Relaxed structures: PtNi4

In PtNi4, the spins of the Ni atoms were started parallel, alternating in sign from one plane of Ni to the next, or absent. Indices refer to the conventional cell of the ordered crystal (C2/m). On the cubic axes of the simpler crystal in which Ni and Pt aren't told apart, (010) is of the type {110}. The atoms, the lattice and the sizes of the moments relaxed in each state.

PtNi4 (C2/m), spins ferromagnetic, relaxed in PBEsol (VASP):
{"group": "C2/m", "cell": {"a": 8.344, "b": 2.586, "c": 6.163, "beta": 120.54}, "sites": [["Ni", "4i", 0.1031, 0.5, 0.9094], ["Ni", "4i", 0.1935, 0, 0.2895], ["Pt", "2c", 0, 0, 0.5]]}

PtNi4 (C2/m), spins alternating (010) planes, relaxed in PBEsol (VASP):
{"group": "C2/m", "cell": {"a": 8.34, "b": 2.595, "c": 6.143, "beta": 121.19}, "sites": [["Ni", "4i", 0.1033, 0.5, 0.9087], ["Ni", "4i", 0.1925, 0, 0.2891], ["Pt", "2c", 0, 0, 0.5]]}

PtNi4 (C2/m), no spin, relaxed in PBEsol (VASP):
{"group": "C2/m", "cell": {"a": 8.339, "b": 2.596, "c": 6.143, "beta": 121.24}, "sites": [["Ni", "4i", 0.1034, 0.5, 0.9087], ["Ni", "4i", 0.1924, 0, 0.289], ["Pt", "2c", 0, 0, 0.5]]}
